Cubic YAgCuIn from first principles

YAgCuIn was modelled from ScAgCuIn (F-43m) by replacing Sc by Y.

Method
Structure relaxed by r2SCAN in our DFT code. Relaxed separately: PBEsol (our DFT code).

Computing times, on virtual CPUs of a shared AMD EPYC server
Method | k-points | One run
r2SCAN (our DFT code) | 9×9×9 | 25 s on 1 CPU
PBEsol (our DFT code) | 9×9×9 | 16 s on 1 CPU
OFR2 (VASP) | 9×9×9 | not given
SCAN (VASP) | 9×9×9 | not given
HSE06 (our DFT code) | 7×7×7 | 54 s on 2 CPUs
HISS+SOC (our DFT code) | 7×7×7 | 2.8 min on 8 CPUs
One run is the wall time to compute the 4-atom cell from scratch, at fixed geometry with those k-points, plus any analysis of its bands, orbitals and charges, which differs between methods.

The plasma energy is the unscreened one, from the bands' slopes on the Fermi surface, which was sampled on a fine grid of its own, and not on the k-mesh. It is not the plasmon's energy, which is shifted by transitions between bands. Among metals that have been measured, Drude fits to optical data mostly come within 10% of such values for simple and noble metals. They are up to about 40% lower for transition metals and their compounds, and lower still for strongly correlated ones. The resistivity is only the part that phonons cause in a perfect, ordered crystal, by the Boltzmann equation with harmonic phonons and no thermal expansion. In tests, half of 74 compounds measured 1.1 to 2 times r2SCAN's value, or 1.2 to 2.1 times PBEsol's, in part from their defects. A quarter measured more, carbides often several times as much, and a few about a third less than was computed.

Properties
Method | Formation energy (eV/atom) | Volume per atom (Å³) | Resistivity from phonons at 300 K (mean over directions), in μΩ cm | Drude plasma energy (mean over directions), in eV
r2SCAN | −0.369 | 19.55 | 19.9 | 4.94
PBEsol | −0.361 | 18.99 | 19.2 | 4.93

It has no band gap in r2SCAN, and the states at the Fermi level are mainly Y d and In p. It has none in HSE06 or HISS+SOC either.

Stability
At 0 K, r2SCAN finds no imaginary vibration in a supercell of 256 atoms.

Structure
The crystal is cubic (F-43m). Its primitive cell in fractional coordinates:
a, b, c = 4.8, 4.8, 4.8 Å; α, β, γ = 60°, 60°, 60°
Y 0 0 0
Cu 0.75 0.75 0.75
Ag 0.25 0.25 0.25
In 0.5 0.5 0.5